Relaxed structures from a DFT study of W on Ga's site in GaAs (F-43m)

They can include metastable forms and reference structures, such as a clean host or a free molecule. Learned potentials proposed many of the starting structures, and made any amorphous part.

A periodic cell (As27Ga26W, charge +3), relaxed in r2SCAN:
54
Lattice="-8.502 0 8.502 0 8.502 8.502 -8.502 8.502 0" pbc="T T T"
Ga -2.889 2.9 0.077
Ga -5.628 5.637 0.066
Ga -5.657 2.85 2.841
Ga -2.845 5.668 2.85
Ga -2.873 0.075 2.876
Ga -0.069 2.887 2.88
Ga -8.443 5.633 2.873
Ga -5.629 8.468 2.874
As -4.244 4.243 4.254
As -7.082 7.09 4.271
As -9.899 9.9 4.28
Ga -5.619 0.079 5.619
Ga -8.436 2.893 5.619
Ga -0.064 5.636 5.627
Ga -2.884 8.465 5.622
Ga -2.833 2.844 5.66
Ga -11.327 5.692 5.679
Ga -5.655 5.661 5.652
Ga -8.492 8.488 5.696
Ga -5.7 11.335 5.693
As -7.095 4.283 7.094
As -9.917 7.088 7.089
As -4.274 7.092 7.085
As -12.719 9.903 7.098
As -7.088 9.913 7.091
As -9.902 12.722 7.097
Ga -5.62 2.889 8.422
Ga -2.877 5.627 8.431
Ga -8.502 5.698 8.504
Ga -11.308 8.492 8.511
Ga -5.694 8.492 8.496
Ga -8.498 11.304 8.506
W -8.493 16.918 8.512
As -15.653 9.886 9.84
As -9.908 4.284 9.913
As -12.73 7.094 9.923
As -7.087 7.09 9.919
As -9.916 9.916 9.918
As -4.278 9.903 9.907
As -7.091 12.725 9.913
As -12.761 12.753 9.936
As -9.943 15.585 9.924
Ga -5.679 5.688 11.324
Ga -8.509 8.495 11.31
Ga -11.315 11.335 11.307
As -9.918 7.098 12.734
As -7.099 9.907 12.726
As -15.568 12.757 12.748
As -12.755 9.988 12.754
As -9.947 12.754 12.759
As -12.752 15.58 12.75
As -12.751 12.755 15.562
As -15.57 15.598 15.572
As -9.833 9.86 15.687

A periodic cell (As27Ga26W, charge +1, atomic moments summing to 1.7 μB), relaxed in r2SCAN:
54
Lattice="-8.502 0 8.502 0 8.502 8.502 -8.502 8.502 0" pbc="T T T"
Ga -2.849 2.855 0.036
Ga -5.635 5.644 0.032
Ga -5.667 2.843 2.839
Ga -0.032 2.857 2.849
Ga -2.839 5.671 2.842
Ga -2.86 0.041 2.859
Ga -8.475 5.643 2.865
Ga -5.647 8.492 2.854
As -4.249 4.252 4.252
As -7.083 7.092 4.26
As -9.914 9.92 4.263
Ga -5.642 0.041 5.642
Ga -0.03 5.646 5.637
Ga -2.854 8.493 5.65
Ga -2.834 2.843 5.665
Ga -8.472 2.855 5.654
Ga -11.328 5.676 5.676
Ga -5.663 5.671 5.66
Ga -8.5 8.503 5.676
Ga -5.677 11.336 5.678
As -7.085 4.269 7.082
As -9.915 7.089 7.088
As -4.263 7.092 7.081
As -12.738 9.921 7.087
As -7.086 9.92 7.088
As -9.915 12.744 7.088
Ga -5.652 2.858 8.463
Ga -2.866 5.645 8.467
Ga -8.502 5.678 8.502
Ga -11.327 8.503 8.502
Ga -5.676 8.503 8.502
Ga -8.501 11.33 8.503
W -8.495 16.945 8.508
As -9.919 4.269 9.922
As -12.739 7.091 9.923
As -7.088 7.09 9.917
As -15.596 9.925 9.905
As -9.917 9.92 9.918
As -4.264 9.922 9.919
As -12.76 12.747 9.927
As -7.085 12.745 9.919
As -9.952 15.56 9.946
Ga -5.676 5.676 11.327
Ga -8.503 8.504 11.329
Ga -11.328 11.336 11.326
As -9.921 7.093 12.745
As -7.087 9.921 12.743
As -15.576 12.748 12.748
As -12.752 9.949 12.754
As -9.93 12.747 12.76
As -12.752 15.578 12.754
As -9.903 9.916 15.608
As -12.744 12.745 15.578
As -15.554 15.56 15.559

A periodic cell (As27Ga26W, charge -1), relaxed in r2SCAN:
54
Lattice="-8.502 0 8.502 0 8.502 8.502 -8.502 8.502 0" pbc="T T T"
Ga -5.652 2.829 2.832
As -4.24 4.26 4.245
As -7.072 7.09 4.238
As -9.911 9.928 4.235
Ga -8.495 8.512 5.648
Ga -2.828 2.83 5.655
Ga -8.503 2.854 5.652
Ga -5.66 5.681 5.661
As -7.075 4.268 7.074
As -9.913 7.098 7.075
As -4.238 7.092 7.074
As -12.752 9.931 7.073
As -7.074 9.922 7.077
As -9.915 12.746 7.071
W -8.492 0.016 8.488
Ga -11.336 2.85 8.487
Ga -5.656 2.85 8.5
Ga -8.496 5.679 8.495
Ga -11.341 8.513 8.492
Ga -5.647 8.513 8.497
Ga -8.493 11.343 8.495
Ga -11.312 14.175 8.498
As -9.914 4.264 9.914
As -12.747 7.091 9.915
As -7.076 7.1 9.912
As -15.591 9.926 9.902
As -9.912 9.922 9.914
As -4.232 9.926 9.917
As -7.067 12.743 9.92
As -12.744 12.772 9.907
As -9.865 15.605 9.873
Ga -8.485 2.85 11.333
Ga -11.325 5.681 11.326
Ga -5.655 5.684 11.334
Ga -14.159 8.522 11.329
Ga -8.494 8.513 11.342
Ga -11.328 11.355 11.322
Ga -8.498 14.17 11.318
Ga -11.307 16.981 11.313
As -12.748 9.95 12.74
As -15.579 12.77 12.748
As -9.916 12.771 12.741
As -12.748 15.618 12.746
As -9.916 7.093 12.751
As -7.073 9.93 12.755
Ga -11.337 8.526 14.154
Ga -14.167 11.351 14.162
Ga -16.991 14.174 14.173
Ga -11.34 14.185 14.156
Ga -14.182 16.985 14.184
As -9.907 9.931 15.582
As -12.75 12.767 15.577
As -15.618 15.6 15.621
Ga -14.171 14.171 16.992

A periodic cell (As27Ga26W, charge -1, atomic moments summing to 1.5 μB), relaxed in r2SCAN:
54
Lattice="-8.502 0 8.502 0 8.502 8.502 -8.502 8.502 0" pbc="T T T"
Ga -2.833 5.662 2.828
Ga -5.634 8.496 2.869
Ga -8.497 11.341 2.855
As -9.921 9.913 4.244
As -4.249 4.244 4.253
As -7.078 7.079 4.253
Ga -2.864 8.489 5.638
Ga -5.67 5.662 5.674
Ga -8.498 8.505 5.661
Ga -11.339 11.319 5.665
Ga -8.498 14.175 5.686
As -7.085 4.239 7.087
As -9.918 7.087 7.085
As -4.247 7.076 7.087
As -12.762 9.913 7.08
As -7.08 9.92 7.087
As -9.925 12.743 7.077
W -8.515 0.131 8.49
Ga -8.503 5.664 8.5
Ga -11.344 8.504 8.503
Ga -5.659 8.504 8.503
Ga -14.155 11.331 8.512
Ga -8.498 11.345 8.505
Ga -2.859 11.341 8.494
Ga -11.313 14.174 8.512
Ga -5.686 14.174 8.495
As -9.826 15.609 9.839
As -9.918 4.24 9.917
As -12.755 7.079 9.922
As -7.085 7.085 9.919
As -9.919 9.919 9.921
As -4.237 9.911 9.927
As -7.071 12.744 9.934
As -12.751 12.762 9.923
As -15.541 9.9 9.98
Ga -8.503 8.505 11.344
Ga -11.337 11.341 11.34
Ga -5.662 11.315 11.342
Ga -14.162 14.175 11.344
Ga -8.503 14.175 11.322
Ga -11.294 16.949 11.301
As -9.927 12.772 12.745
As -9.921 7.077 12.753
As -12.748 9.932 12.757
As -7.079 9.912 12.765
As -15.58 12.765 12.76
As -12.753 15.612 12.752
Ga -8.507 11.35 14.138
Ga -14.163 11.341 14.17
Ga -11.345 14.177 14.161
Ga -14.207 16.949 14.209
As -9.983 9.937 15.509
As -12.755 12.768 15.581
As -15.67 15.608 15.676

A periodic cell (As27Ga26W, charge -3), relaxed in r2SCAN:
54
Lattice="-8.502 0 8.502 0 8.502 8.502 -8.502 8.502 0" pbc="T T T"
As -7.061 7.084 4.23
As -9.908 9.925 4.244
As -4.235 4.243 4.253
Ga -2.841 8.425 5.641
Ga -8.48 8.502 5.646
Ga -5.665 5.661 5.676
Ga -11.315 11.325 5.68
As -7.064 4.229 7.087
As -4.229 7.046 7.099
As -9.905 7.084 7.082
As -12.752 9.922 7.082
As -7.059 9.921 7.08
As -9.906 12.753 7.079
Ga -8.489 5.654 8.497
Ga -11.34 8.504 8.505
Ga -5.638 8.501 8.496
Ga -8.477 11.357 8.509
Ga -14.166 11.296 8.565
Ga -11.252 14.193 8.569
As -9.748 15.712 9.773
As -9.901 4.232 9.923
As -12.759 7.086 9.922
As -7.065 7.078 9.924
As -15.64 9.823 9.859
As -9.903 9.92 9.927
As -4.219 9.914 9.922
As -12.733 12.757 9.921
As -7.054 12.769 9.933
Ga -11.318 5.663 11.321
Ga -14.176 8.561 11.314
Ga -16.932 11.298 11.33
Ga -5.654 11.315 11.33
Ga -8.531 14.227 11.275
Ga -11.249 16.937 11.283
Ga -8.489 8.501 11.352
Ga -11.329 11.342 11.362
Ga -14.128 14.162 11.358
As -12.739 9.904 12.745
As -9.914 12.804 12.719
As -12.741 15.641 12.749
As -9.889 7.044 12.754
As -7.062 9.916 12.764
As -15.563 12.757 12.754
Ga -8.497 11.372 14.114
Ga -11.343 14.174 14.148
Ga -14.122 11.342 14.157
Ga -16.919 14.193 14.233
Ga -14.213 16.934 14.239
As -10.091 10.046 15.389
As -12.771 12.805 15.582
As -15.733 15.72 15.744
W -8.655 8.739 16.853
Ga -11.372 11.373 16.99
Ga -14.223 14.232 16.955

A periodic cell (As27Ga26W, charge -2, atomic moments summing to 0.7 μB), relaxed in r2SCAN:
54
Lattice="-8.502 0 8.502 0 8.502 8.502 -8.502 8.502 0" pbc="T T T"
As -4.244 4.248 4.249
As -7.073 7.079 4.24
As -9.918 9.922 4.238
Ga -8.492 8.508 5.648
Ga -5.666 5.668 5.673
Ga -11.332 11.322 5.667
As -7.077 4.241 7.082
As -9.914 7.091 7.079
As -4.233 7.075 7.084
As -12.762 9.92 7.078
As -7.072 9.923 7.078
As -9.921 12.747 7.074
W -8.526 0.121 8.475
Ga -8.497 5.663 8.496
Ga -11.347 8.507 8.499
Ga -5.646 8.508 8.496
Ga -14.16 11.326 8.534
Ga -8.493 11.35 8.5
Ga -11.288 14.187 8.531
As -9.807 15.643 9.828
As -9.912 4.243 9.918
As -12.757 7.082 9.92
As -7.078 7.091 9.916
As -15.571 9.886 9.935
As -9.916 9.922 9.919
As -4.228 9.92 9.919
As -12.744 12.77 9.914
As -7.068 12.752 9.929
Ga -11.324 5.67 11.326
Ga -14.152 8.517 11.347
Ga -8.498 8.508 11.347
Ga -16.967 11.331 11.343
Ga -11.338 11.349 11.34
Ga -5.659 11.319 11.332
Ga -14.15 14.178 11.345
Ga -8.521 14.188 11.304
Ga -11.283 16.952 11.292
As -9.925 12.78 12.738
As -12.75 15.633 12.747
As -9.911 7.076 12.758
As -12.744 9.93 12.751
As -7.076 9.923 12.763
As -15.579 12.771 12.754
Ga -11.346 8.499 14.148
Ga -8.524 11.352 14.141
Ga -14.152 11.351 14.158
Ga -16.968 14.185 14.205
Ga -11.347 14.182 14.15
Ga -14.21 16.951 14.213
As -9.969 9.943 15.522
As -12.758 12.782 15.579
As -15.679 15.646 15.689
Ga -11.352 11.351 16.972
Ga -14.199 14.191 16.977

A periodic cell (As27Ga26W, charge -2, atomic moments summing to 2.2 μB), relaxed in r2SCAN:
54
Lattice="-8.502 0 8.502 0 8.502 8.502 -8.502 8.502 0" pbc="T T T"
As -4.245 4.246 4.248
As -7.081 7.074 4.236
As -9.911 9.92 4.226
Ga -8.493 8.506 5.649
Ga -5.669 5.67 5.673
Ga -11.339 11.308 5.659
Ga -8.485 14.171 5.694
As -7.08 4.239 7.083
As -9.916 7.089 7.078
As -4.231 7.077 7.082
As -12.774 9.918 7.083
As -7.07 9.922 7.076
As -9.927 12.74 7.068
W -8.496 0.168 8.499
Ga -8.496 5.665 8.498
Ga -11.348 8.505 8.499
Ga -5.644 8.506 8.497
Ga -8.495 11.346 8.499
Ga -14.146 11.354 8.527
Ga -11.295 14.172 8.517
Ga -5.701 14.171 8.474
As -9.789 15.599 9.795
As -9.912 4.24 9.913
As -12.764 7.076 9.91
As -7.077 7.09 9.918
As -9.92 9.92 9.921
As -4.218 9.916 9.918
As -7.066 12.742 9.93
As -12.74 12.784 9.929
As -15.525 9.966 9.986
Ga -11.327 5.67 11.32
Ga -14.157 8.515 11.342
Ga -8.499 8.506 11.349
Ga -11.343 11.346 11.343
Ga -5.656 11.309 11.337
Ga -8.517 14.17 11.301
Ga -11.258 16.929 11.268
Ga -16.974 11.361 11.357
Ga -14.144 14.186 11.353
As -12.752 9.931 12.745
As -9.931 12.782 12.741
As -12.748 15.65 12.749
As -9.917 7.076 12.759
As -7.08 9.92 12.773
As -15.566 12.786 12.759
Ga -11.345 8.522 14.15
Ga -8.524 11.358 14.144
Ga -11.353 14.184 14.145
Ga -14.152 11.348 14.154
Ga -14.235 16.929 14.233
As -9.974 9.966 15.514
As -12.754 12.781 15.569
As -15.71 15.598 15.701
Ga -11.349 11.352 16.972

A periodic cell (As27Ga26W, atomic moments summing to 0.9 μB), relaxed in r2SCAN:
54
Lattice="-8.502 0 8.502 0 8.502 8.502 -8.502 8.502 0" pbc="T T T"
Ga -2.842 2.844 0.007
Ga -5.655 5.656 0.007
Ga -5.666 2.835 2.839
Ga -8.479 5.662 2.839
Ga -0.025 2.86 2.85
As -4.252 4.256 4.25
As -7.078 7.095 4.253
As -9.922 9.923 4.251
Ga -8.486 2.861 5.643
Ga -2.841 2.834 5.661
Ga -11.337 5.682 5.663
Ga -5.668 5.674 5.665
Ga -0.031 5.662 5.655
Ga -8.501 8.511 5.664
Ga -5.675 11.347 5.673
As -7.086 4.265 7.082
As -9.918 7.095 7.082
As -4.26 7.094 7.079
As -12.756 9.924 7.081
As -7.084 9.924 7.085
As -9.926 12.745 7.08
Ga -5.668 2.844 8.489
Ga -8.505 5.678 8.499
Ga -2.85 5.658 8.486
Ga -11.339 8.51 8.496
Ga -5.668 8.51 8.504
Ga -8.503 11.341 8.5
W -8.503 16.989 8.5
As -9.925 4.266 9.917
As -12.751 7.095 9.919
As -7.09 7.094 9.917
As -15.608 9.923 9.923
As -9.922 9.925 9.915
As -4.253 9.925 9.922
As -7.078 12.746 9.92
As -12.765 12.758 9.917
As -9.915 15.576 9.902
Ga -11.344 5.676 11.333
Ga -5.673 5.68 11.333
Ga -14.157 8.514 11.346
Ga -8.506 8.511 11.335
Ga -2.834 8.503 11.333
Ga -11.336 11.348 11.323
As -9.93 7.096 12.745
As -9.927 12.766 12.743
As -12.755 15.598 12.749
As -7.084 9.922 12.75
As -12.755 9.954 12.75
As -15.587 12.764 12.756
Ga -11.355 8.513 14.156
Ga -5.671 8.5 14.169
As -9.905 9.925 15.578
As -12.744 12.756 15.579
As -15.597 15.571 15.598

A periodic cell (As27Ga26W, atomic moments summing to 2.4 μB), relaxed in r2SCAN:
54
Lattice="-8.502 0 8.502 0 8.502 8.502 -8.502 8.502 0" pbc="T T T"
Ga -2.838 0.019 2.84
Ga -5.669 2.838 2.832
Ga -2.829 5.656 2.83
Ga -8.5 11.335 2.846
Ga -8.493 5.669 2.85
Ga -5.624 8.489 2.88
As -4.25 4.248 4.252
As -7.076 7.083 4.262
As -9.915 9.92 4.261
Ga -2.875 8.486 5.625
Ga -5.665 0.019 5.663
Ga -2.833 2.839 5.67
Ga -11.332 5.67 5.672
Ga -5.672 5.656 5.673
Ga -8.495 8.502 5.673
As -7.09 4.236 7.087
As -9.914 7.086 7.09
As -4.259 7.083 7.079
As -12.745 9.919 7.089
As -7.084 9.926 7.088
As -9.918 12.759 7.084
W -8.513 0.056 8.494
Ga -14.155 5.669 8.514
Ga -8.503 5.661 8.501
Ga -2.842 5.673 8.493
Ga -11.332 8.501 8.508
Ga -5.671 8.502 8.497
Ga -14.163 11.333 8.502
Ga -8.499 11.347 8.504
Ga -2.85 11.341 8.499
As -9.914 4.236 9.917
As -12.742 7.084 9.929
As -7.088 7.086 9.915
As -9.917 9.926 9.918
As -4.256 9.92 9.917
As -12.755 12.753 9.922
As -7.081 12.761 9.924
As -9.903 15.589 9.919
As -15.538 9.879 9.971
Ga -5.672 5.67 11.332
Ga -8.507 8.502 11.331
Ga -11.335 11.34 11.336
As -9.924 7.082 12.745
As -7.088 9.921 12.745
As -12.749 9.941 12.756
As -15.58 12.753 12.754
As -9.927 12.757 12.753
As -12.752 15.587 12.754
Ga -8.507 11.343 14.149
Ga -8.507 5.673 14.161
Ga -14.167 11.339 14.173
As -9.98 9.91 15.521
As -12.75 12.757 15.582
As -15.587 15.591 15.605

A periodic cell (As27Ga26W, charge +2, atomic moments summing to 0.9 μB), relaxed in r2SCAN:
54
Lattice="-8.502 0 8.502 0 8.502 8.502 -8.502 8.502 0" pbc="T T T"
Ga -5.623 5.634 0.047
Ga -2.857 2.874 0.059
Ga -5.671 2.854 2.845
Ga -2.845 5.668 2.842
Ga -2.87 0.057 2.868
Ga -0.058 2.877 2.873
Ga -8.457 5.648 2.862
Ga -5.637 8.475 2.871
As -4.249 4.25 4.253
As -7.082 7.089 4.269
As -9.91 9.91 4.272
Ga -5.633 0.056 5.636
Ga -8.443 2.886 5.624
Ga -0.05 5.643 5.634
Ga -2.861 8.471 5.633
Ga -2.829 2.85 5.658
Ga -11.329 5.686 5.678
Ga -5.659 5.667 5.658
Ga -8.496 8.499 5.687
Ga -5.676 11.331 5.685
As -7.089 4.277 7.087
As -9.917 7.09 7.09
As -4.269 7.092 7.082
As -12.733 9.918 7.087
As -7.084 9.919 7.089
As -9.913 12.738 7.092
Ga -5.645 2.869 8.444
Ga -2.879 5.634 8.45
Ga -8.502 5.69 8.503
Ga -11.323 8.503 8.504
Ga -5.679 8.504 8.501
Ga -8.5 11.322 8.503
W -8.493 16.941 8.509
As -9.913 4.278 9.92
As -12.735 7.092 9.923
As -7.084 7.091 9.916
As -15.601 9.886 9.884
As -9.917 9.919 9.916
As -4.269 9.92 9.92
As -12.766 12.745 9.93
As -7.088 12.74 9.915
As -9.974 15.583 9.921
Ga -5.677 5.682 11.325
Ga -8.506 8.5 11.317
Ga -11.33 11.33 11.316
As -9.919 7.089 12.733
As -7.092 9.912 12.735
As -12.749 9.954 12.756
As -15.566 12.75 12.753
As -9.944 12.752 12.752
As -12.754 15.58 12.754
As -9.895 9.87 15.641
As -12.737 12.744 15.573
As -15.542 15.576 15.578

A periodic cell (As64Ga63W, charge +1, atomic moments summing to 1.7 μB), relaxed in r2SCAN:
128
Lattice="-11.336 0 11.336 0 11.336 11.336 -11.336 11.336 0" pbc="T T T"
Ga -2.855 2.855 0.028
Ga -5.663 5.666 0.006
Ga -8.479 8.479 0.022
Ga -5.675 2.842 2.841
Ga -8.496 5.663 2.84
Ga -2.841 5.677 2.841
Ga -5.662 8.498 2.841
Ga -2.854 0.021 2.854
Ga -0.027 2.855 2.854
Ga -11.314 8.479 2.857
Ga -8.477 11.307 2.859
As -4.252 4.253 4.252
As -7.084 7.085 4.251
As -9.92 9.917 4.263
As -12.758 12.755 4.26
Ga -5.668 0.007 5.668
Ga -8.496 2.842 5.662
Ga -2.84 2.841 5.674
Ga -11.331 5.666 5.673
Ga -5.668 5.669 5.668
Ga -0.006 5.667 5.663
Ga -14.167 8.506 5.675
Ga -8.496 8.498 5.673
Ga -2.841 8.498 5.663
Ga -11.338 11.337 5.676
Ga -5.667 11.332 5.669
Ga -8.505 14.168 5.676
As -7.084 4.253 7.084
As -9.92 7.088 7.084
As -4.252 7.085 7.085
As -12.752 9.922 7.088
As -7.086 9.923 7.085
As -15.586 12.752 7.085
As -9.922 12.753 7.088
As -12.751 15.588 7.084
Ga -8.482 0.021 8.482
Ga -5.662 2.841 8.495
Ga -11.307 2.856 8.481
Ga -14.168 5.678 8.505
Ga -8.496 5.677 8.494
Ga -2.84 5.663 8.496
Ga -16.997 8.506 8.505
Ga -11.335 8.505 8.503
Ga -5.674 8.498 8.495
Ga -0.021 8.48 8.48
Ga -14.168 11.34 8.504
Ga -8.503 11.337 8.503
Ga -2.859 11.306 8.478
Ga -11.338 14.17 8.504
Ga -5.676 14.169 8.505
Ga -8.506 16.999 8.506
As -9.916 4.265 9.917
As -12.752 7.091 9.92
As -7.085 7.088 9.919
As -15.583 9.922 9.919
As -9.919 9.921 9.918
As -4.264 9.916 9.92
As -18.411 12.755 9.914
As -12.751 12.753 9.921
As -7.088 12.753 9.922
As -15.588 15.588 9.921
As -9.922 15.586 9.921
As -12.756 18.412 9.916
W -11.338 0.016 11.334
Ga -8.482 2.855 11.309
Ga -11.336 5.678 11.336
Ga -5.673 5.667 11.33
Ga -14.169 8.505 11.338
Ga -8.504 8.506 11.334
Ga -2.856 8.48 11.314
Ga -16.996 11.337 11.334
Ga -11.336 11.335 11.336
Ga -5.677 11.337 11.338
Ga -14.168 14.17 11.334
Ga -8.504 14.17 11.338
Ga -11.336 16.999 11.336
As -15.584 12.753 12.75
As -12.748 21.256 12.75
As -12.755 4.265 12.756
As -15.587 7.088 12.752
As -9.92 7.091 12.751
As -18.409 9.916 12.752
As -12.753 9.921 12.753
As -7.089 9.921 12.752
As -21.249 12.753 12.759
As -9.921 12.753 12.751
As -4.262 12.754 12.758
As -18.422 15.587 12.761
As -12.751 15.586 12.75
As -7.084 15.588 12.751
As -15.593 18.417 12.759
As -9.916 18.411 12.755
Ga -8.505 5.678 14.167
Ga -11.338 8.506 14.169
Ga -5.675 8.506 14.166
Ga -14.169 11.337 14.168
Ga -8.505 11.34 14.168
Ga -16.996 14.168 14.167
Ga -11.334 14.17 14.168
Ga -14.166 16.999 14.165
As -12.752 7.088 15.587
As -15.586 9.923 15.587
As -9.919 9.921 15.583
As -18.418 12.762 15.589
As -12.75 12.753 15.584
As -7.086 12.753 15.587
As -21.246 15.587 15.586
As -15.587 15.591 15.586
As -9.922 15.588 15.588
As -18.419 18.422 15.587
As -12.76 18.416 15.593
As -15.59 21.248 15.59
Ga -8.505 8.506 16.997
Ga -11.334 11.337 16.996
Ga -14.168 14.169 16.995
Ga -17.004 17.006 17.004
As -12.751 9.916 18.409
As -15.588 12.763 18.419
As -9.914 12.754 18.411
As -18.421 15.59 18.421
As -12.763 15.586 18.423
As -21.249 18.416 18.415
As -15.588 18.423 18.419
As -18.418 21.248 18.417
As -12.761 12.756 21.247
As -15.585 15.586 21.246
As -18.414 18.416 21.249
As -21.26 21.257 21.261

A periodic cell (As64Ga63W, charge -1), relaxed in r2SCAN:
128
Lattice="-11.336 0 11.336 0 11.336 11.336 -11.336 11.336 0" pbc="T T T"
Ga -5.668 5.667 -0.001
W -11.339 11.334 0.004
Ga -5.672 8.505 2.83
As -4.249 4.25 4.25
As -9.915 9.915 4.25
As -7.084 7.083 4.251
As -12.75 12.752 4.251
Ga -11.337 5.668 5.667
Ga -5.667 5.666 5.668
Ga 0.001 5.668 5.668
Ga -8.505 8.504 5.664
Ga -11.333 11.333 5.66
Ga -5.668 11.335 5.668
Ga -14.165 14.163 5.662
As -7.086 4.249 7.086
As -9.915 7.083 7.085
As -4.25 7.084 7.085
As -12.751 9.916 7.084
As -7.083 9.915 7.084
As -15.586 12.754 7.086
As -9.917 12.751 7.083
As -12.754 15.584 7.084
Ga -8.507 5.661 8.508
Ga -11.336 8.498 8.501
Ga -5.663 8.504 8.506
Ga -14.171 11.332 8.501
Ga -8.498 11.335 8.5
Ga -17.01 14.163 8.507
Ga -11.333 14.169 8.5
Ga -14.167 17.003 8.505
As -9.919 4.247 9.918
As -12.752 7.082 9.92
As -7.085 7.083 9.915
As -15.588 9.916 9.921
As -9.918 9.917 9.918
As -4.248 9.916 9.916
As -18.422 12.752 9.921
As -12.753 12.752 9.919
As -7.082 12.751 9.918
As -15.588 15.584 9.917
As -9.917 15.585 9.919
As -12.754 18.415 9.916
Ga -11.336 5.658 11.336
Ga -5.667 5.668 11.337
Ga -14.171 8.498 11.336
Ga -8.5 8.498 11.337
Ga -17.012 11.333 11.338
Ga -11.335 11.334 11.336
Ga -5.659 11.333 11.335
Ga -19.838 14.169 11.349
Ga -14.172 14.169 11.338
Ga -8.498 14.169 11.335
Ga -11.335 17.006 11.337
Ga -14.166 19.835 11.345
As -21.274 12.731 12.728
As -12.735 21.269 12.734
As -12.752 4.246 12.753
As -15.587 7.083 12.756
As -9.919 7.083 12.753
As -18.423 9.915 12.756
As -12.753 9.918 12.754
As -7.083 9.917 12.752
As -15.588 12.75 12.755
As -9.918 12.752 12.754
As -4.248 12.752 12.751
As -18.414 15.591 12.753
As -12.752 15.585 12.754
As -7.083 15.584 12.755
As -15.588 18.415 12.753
As -9.914 18.414 12.756
Ga -14.164 5.661 14.164
Ga -11.336 8.499 14.172
Ga -19.842 11.346 14.166
Ga -14.172 11.335 14.173
Ga -8.5 11.332 14.172
Ga -22.657 14.165 14.167
Ga -17.007 14.169 14.172
Ga -11.337 14.169 14.174
Ga -5.661 14.163 14.166
Ga -19.838 17 14.171
Ga -14.171 17.003 14.172
Ga -8.503 17.002 14.169
Ga -17.002 19.834 14.171
Ga -11.344 19.836 14.166
Ga -14.167 22.658 14.168
As -12.756 7.084 15.587
As -15.588 9.915 15.588
As -9.92 9.917 15.589
As -18.418 12.747 15.589
As -12.754 12.751 15.59
As -7.085 12.754 15.587
As -21.256 15.59 15.592
As -15.586 15.584 15.587
As -9.917 15.584 15.589
As -18.42 18.418 15.587
As -12.751 18.416 15.588
As -15.59 21.251 15.591
Ga -14.166 8.505 17.009
Ga -11.338 11.333 17.013
Ga -19.836 14.169 17
Ga -14.172 14.169 17.007
Ga -8.506 14.163 17.011
Ga -17.004 17 17.005
Ga -19.837 19.833 17.006
Ga -14.17 19.833 17.003
Ga -17.003 22.668 17.004
As -12.755 9.916 18.425
As -15.591 12.748 18.417
As -9.92 12.752 18.423
As -18.421 15.583 18.421
As -12.752 15.591 18.415
As -21.257 18.415 18.419
As -15.586 18.417 18.422
As -18.415 21.251 18.416
Ga -14.166 11.347 19.841
Ga -17 14.169 19.837
Ga -11.35 14.167 19.839
Ga -19.836 17.003 19.837
Ga -14.17 16.999 19.838
Ga -22.661 19.837 19.844
Ga -17.005 19.833 19.838
Ga -19.839 22.657 19.84
As -12.728 12.729 21.276
As -15.592 15.59 21.257
As -18.419 18.416 21.258
As -21.276 21.277 21.277
Ga -14.166 14.165 22.658
Ga -19.843 19.838 22.662
